Relaxed structures: CdSiN2

In CdSiN2, one N atom in 14 (4-fold site) was replaced by O or S. All runs used one cell of 28 atoms, in which the atoms and the lattice relaxed.

O substituting for N (4-fold site) in CdSiN2 (R3m), 1 in 14, relaxed in PBE (VASP):
{"group": "R3", "cell": {"a": 8.356, "c": 17.505}, "sites": [["Cd", "3a", 0, 0, 0.4975], ["Cd", "9b", 0.052, 0.2396, 0.1643], ["Cd", "9b", 0.1454, 0.7131, 0.4947], ["N", "3a", 0, 0, 0.3611], ["N", "9b", 0.0476, 0.2371, 0.03], ["N", "9b", 0.0537, 0.2439, 0.564], ["N", "9b", 0.142, 0.7203, 0.8975], ["N", "9b", 0.144, 0.7156, 0.3607], ["O", "3a", 0, 0, 0.9093], ["Si", "3a", 0, 0, 0.0007], ["Si", "9b", 0.0494, 0.2387, 0.6579], ["Si", "9b", 0.1426, 0.7145, 0.9913]]}

S substituting for N (4-fold site) in CdSiN2 (R3m), 1 in 14, relaxed in PBE (VASP):
{"group": "R3", "cell": {"a": 8.514, "c": 17.591}, "sites": [["Cd", "3a", 0, 0, 0.5001], ["Cd", "9b", 0.055, 0.778, 0.1772], ["Cd", "9b", 0.1377, 0.4313, 0.4995], ["N", "3a", 0, 0, 0.6375], ["N", "9b", 0.0443, 0.8071, 0.7676], ["N", "9b", 0.0494, 0.8102, 0.3057], ["N", "9b", 0.1419, 0.4279, 0.1011], ["N", "9b", 0.1426, 0.4306, 0.6356], ["S", "3a", 0, 0, 0.1123], ["Si", "3a", 0, 0, 0.9926], ["Si", "9b", 0.0437, 0.8084, 0.6745], ["Si", "9b", 0.1446, 0.4277, 0.0079]]}
